Ag2HgSnS3Se (Pm)

This crystal was derived from Ag2HgSnS3Se (Cm) by rearranging the Ag and Sn atoms into a pattern of space group Pm.

PBEsol: plane-wave DFT (VASP), gave the structure
SevenNet-0: machine-learned potential, relaxed for itself
r2SCAN: meta-GGA DFT (VASP), relaxed for itself

Computing times, on virtual CPUs of a shared Intel Xeon server
Method | k-points | One run
PBEsol (VASP) | 4×4×3 | 4.5 min on 2 CPUs
r2SCAN (VASP) | 4×4×3 | 2.8 min on 6 CPUs
MS0 (VASP) | 4×4×3 | 3.3 min on 6 CPUs
LC-ωPBE (VASP) | 2×2×2 | 3.5 min on 16 CPUs
SevenNet-0 | n/a | under 1 s on 1 CPU
One run is the wall time to compute the 16-atom cell from scratch, at fixed geometry with those k-points, plus any analysis of its bands, orbitals and charges, which differs between methods.

The formation energy's elemental references include the S8 molecule. Optical values are for the mean permittivity over polarisations, from direct transitions, broadened by 0.1 eV or more, and lack excitons, local fields and phonons. They have a k-mesh of their own (6×6×4), which can leave them a few per cent off. In tests on known crystals, the index and extinction at 193 nm were typically 0.1 off, and at times 0.6.

Monoclinic, Pm (No. 6), with a = 7.202 Å, b = 8.220 Å, c = 7.323 Å, β = 112.1°
S 1a (0.884, 0, 0.131), 1b (0.355, 1/2, 0.599), 2c (0.864, 0.250, 0.641), 2c (0.370, 0.247, 0.126)
Se 1a (0.410, 0, 0.628), 1b (0.870, 1/2, 0.137)
Ag 2c (0.487, 0.266, 0.490), 1a (0.490, 0, 0.000), 1b (0.999, 1/2, 0.546)
Sn 2c (0.003, 0.245, 0.001)
Hg 1a (0.050, 0, 0.585), 1b (0.432, 1/2, 0.949)

At 0 K, SevenNet-0 finds a vibration that is very soft or unstable. In PBEsol another ordering, of space group P1, lies 72 meV/atom lower.

Property | PBEsol | SevenNet-0 | r2SCAN
Formation energy (eV/atom) | −0.158 | −0.182 | −0.220
Volume per atom (Å³) | 25.10 | 26.89 | 26.09
Reflectance at 589 nm (%) | 23.6 | n/a | 21.5
Refractive index at 589 nm | 2.62 | n/a | 2.57
Extinction coefficient at 193 nm | 1.77 | n/a | 1.64

It has no band gap in PBEsol. The hybrid HSE06 in the program VASP has no result, as it failed a test of convergence.